Monoclinic Ir2Sb5O12 from first principles

Ir2Sb5O12 was modelled from Ir2Bi5O12 (C2/m) by replacing Bi by Sb.

We optimised the atoms and lattice with plane-wave PBEsol in VASP, keeping the symmetry. For comparison we relaxed it with the machine-learned potential SevenNet-0.

Computing times, on virtual CPUs of a shared AMD EPYC server
Method | k-points | One run
PBEsol (VASP) | 6×6×4 | not given
MS1 (VASP) | 6×6×4 | not given
r2SCAN (GPAW) | 6×6×4 | 17 min on 8 CPUs
SevenNet-0 | n/a | under 1 s on 1 CPU
One run is the wall time to compute the 19-atom cell from scratch, at fixed geometry with those k-points, plus any analysis of its bands, orbitals and charges, which differs between methods.

The density of states is a broadened average over interpolated bands, and can be 20% or more from the value at the Fermi level itself. A review of the runs doubts the density of states, as the average over energy may be far from the value at the Fermi level itself, and can even change the other way.

The crystal is monoclinic (C2/m). Its primitive cell in extended XYZ format, in Å:
19
Lattice="-1.9312 -3.1735 -6.0684 -1.9312 3.1735 -6.0684 6.5526 0 0.3766" pbc="T T T"
O -1.83 0 -11.933
O 4.52 0 0.173
O 2.649 0 -5.795
O 0.041 0 -5.965
O -1.758 -1.873 -7.574
O 4.448 1.873 -4.186
O 4.448 -1.873 -4.186
O -1.758 1.873 -7.574
O 1.321 -1.367 -7.897
O 1.369 1.367 -3.863
O 1.369 -1.367 -3.863
O 1.321 1.367 -7.897
Ir 1.345 -1.559 -5.88
Ir 1.345 1.559 -5.88
Sb 0 0 0
Sb -0.098 0 -3.22
Sb 2.788 0 -8.541
Sb 3.21 0 -3.706
Sb -0.519 0 -8.054

At 0 K, SevenNet-0 finds it unstable against strain.

Formation energy (eV/atom): PBEsol gives −1.146, SevenNet-0 gives −1.085
Volume per atom (Å³): PBEsol gives 13.04, SevenNet-0 gives 13.82
Density of states within 0.4 eV of E_F (states/eV per atom): PBEsol gives 0.21

It has no band gap in PBEsol, and the states at the Fermi level are mainly Ir d and O p.